Relaxed structures: Ta2C

In Ta2C, every Ta atom was replaced by V, Nb or W. Each began in the structure of Ta2C, and the atoms and the lattice relaxed within its symmetry.

W2C (P-3m1), relaxed in PBEsol (GPAW):
{"group": "P-3m1", "cell": {"a": 3.032, "c": 4.649}, "sites": [["C", "1a", 0, 0, 0], ["W", "2d", "1/3", "2/3", 0.2548]]}

W2C (P-3m1), held on the lattice of Ta2C, relaxed in PBEsol (GPAW):
{"group": "P-3m1", "cell": {"a": 3.098, "c": 4.924}, "sites": [["C", "1a", 0, 0, 0], ["W", "2d", "1/3", "2/3", 0.2475]]}
